Computed properties of Ga2AlNAs2 (Imm2)

This crystal was built from Ga2AlPAs2 (Imm2; itself made from GaAs by substitution) by replacing P by N.

Structure relaxed by PBEsol in the program VASP. Relaxed separately: the machine-learned potential PET-OMat-S and PBE (GPAW).

Computing times, on virtual CPUs of a shared server
Method | k-points | One run
PBEsol (VASP) | 6×6×6 | not given
PBE (GPAW) | 6×6×6 | 3.7 min on 2 CPUs
PET-OMat-S | n/a | under 1 s on 1 CPU
One run is the wall time to compute the 6-atom cell from scratch, at fixed geometry with those k-points, plus any analysis of its bands, orbitals and charges, which differs between methods.

The crystal is orthorhombic (Imm2). Its primitive cell in JSON:
{"lattice_angstrom": [[0.0, -3.7102, 0.0], [-3.7838, 0.0, 0.0], [1.8919, -1.8551, -7.6977]], "species": ["Al", "N", "Ga", "Ga", "As", "As"], "fractional": [[0.6391, 0.3609, 0.7218], [0.0886, 0.4114, 0.8228], [0.0259, 0.9741, 0.9483], [0.3324, 0.6676, 0.3352], [0.736, 0.764, 0.528], [0.428, 0.072, 0.1439]]}

Al has 2 As at 2.41 and 2 N at 2.01 Å.

Formation energy (eV/atom): PBEsol gives −0.311, PET-OMat-S gives −0.304, PBE gives −0.269
Volume per atom (Å³): PBEsol gives 18.01, PET-OMat-S gives 18.69, PBE gives 18.86
Bulk modulus (GPa): PBEsol gives 93, PET-OMat-S gives 84
Highest TO phonon at Γ (cm⁻¹): PBEsol gives 485, PET-OMat-S gives 446

It has no band gap in PBEsol.

At 0 K, PBEsol finds no imaginary vibration at the zone centre.